Tetragonal Co2GeSi2 from first principles

Co2GeSi2 was derived from Ni2GeSi2 (I4/mmm; itself made from HfNi2Si2 by substitution) by replacing Ni by Co.

Method
Structure relaxed by PBEsol in a DFT program. Also run on that structure: r2SCAN. Relaxed separately: the machine-learned potential MACE-MPA-0.

Computing times, on virtual CPUs of a shared Intel Xeon (Granite Rapids) server
Method | k-points | One run
PBEsol | 10×10×10 | 28 s on 1 CPU
r2SCAN | 10×10×10 | 23 s on 1 CPU
MACE-MPA-0 | n/a | under 1 s on 1 CPU
One run is the wall time to compute the 5-atom cell from scratch, at fixed geometry with those k-points, plus any analysis of its bands, orbitals and charges, which differs between methods.

A machine-learned potential finds that this structure, once disturbed, distorts and gains at least 113 meV per atom. The density of states is a broadened average over interpolated bands, and can be 20% or more from the value at the Fermi level itself. The properties listed below are for a state with no moment on Co.

Structure
The crystal is tetragonal (I4/mmm). Its primitive cell in extended XYZ format, in Å:
5
Lattice="0 -3.8182 0 -3.8182 0 0 1.9091 -1.9091 -4.6592" pbc="T T T"
Si -1.909 -1.909 -1.174
Si 0 -3.818 -3.485
Co -1.909 -3.818 -2.33
Co 0 -1.909 -2.33
Ge 0 0 0

Stability
At 0 K, MACE-MPA-0 finds it unstable, with imaginary vibration at the zone centre (down to 123i cm⁻¹).

Properties
Property | Method and value
Formation energy (eV/atom) | PBEsol gives −0.121, MACE-MPA-0 gives −0.109
Volume per atom (Å³) | PBEsol gives 13.58, MACE-MPA-0 gives 13.99
Bulk modulus (GPa) | MACE-MPA-0 gives 123
Density of states at E_F (states/eV per atom) | PBEsol gives 0.70, r2SCAN gives 0.63

It has no band gap in PBEsol, and the states at the Fermi level are mainly Co d.